In3Sc2N5 (C2/m)

In3Sc2N5 was built from In3Al2N5 (C2/m; itself made from InN by substitution) by replacing Al by Sc.

Structure relaxed by r2SCAN in the program VASP. Also run on that structure: G0W0@HSE06 (VASP). Relaxed separately: PBEsol (VASP).

Computing times, on virtual CPUs of a shared Intel Xeon server
Method | k-points | One run
r2SCAN (VASP) | 11×11×11 | not given
r2SCAN (GPAW) | 11×11×11 | 2 h on 8 CPUs
PBEsol (VASP) | 11×11×11 | not given
G0W0@HSE06 (VASP) | 3×3×3 | not given
evGW@r2SCAN (VASP) | 3×3×3 | not given
One run is the wall time to compute the 10-atom cell from scratch, at fixed geometry with those k-points, plus any analysis of its bands, orbitals and charges, which differs between methods.

The G0W0@HSE06 k-mesh misses a band edge, which was reached by a step of 0.18 eV along the r2SCAN bands.

The crystal is monoclinic (C2/m). Its primitive cell in JSON:
{"lattice_angstrom": [[0.0, -3.2681, 0.0], [-5.3564, 1.6341, -0.0095], [-1.4727, 1.6341, -6.98]], "species": ["N", "N", "N", "N", "N", "Sc", "Sc", "In", "In", "In"], "fractional": [[0.3925, 0.1869, 0.5982], [0.2013, 0.6059, 0.7966], [0.0, 0.0, 0.0], [0.7987, 0.3941, 0.2034], [0.6075, 0.8131, 0.4018], [0.1999, 0.0995, 0.3004], [0.8001, 0.9005, 0.6996], [0.0, 0.5, 0.5], [0.5991, 0.3, 0.8982], [0.4009, 0.7, 0.1018]]}

Band gap (eV): r2SCAN gives 1.82, G0W0@HSE06 gives 2.42, PBEsol gives 1.38
Formation energy (eV/atom): r2SCAN gives −0.825, PBEsol gives −0.712
Volume per atom (Å³): r2SCAN gives 12.21, PBEsol gives 12.05
Harmonic-mean electron mass (m_e): r2SCAN gives 0.200

In r2SCAN the gap is indirect; the valence edge is mainly N p; the conduction edge is mainly In s and N s. evGW@r2SCAN tends to overestimate gaps. The self-consistent evGW@r2SCAN in the program VASP gives a band gap of 2.36 eV.

At 0 K, the machine-learned potential PET-OMAD-S finds no imaginary vibration in a supercell of 80 atoms.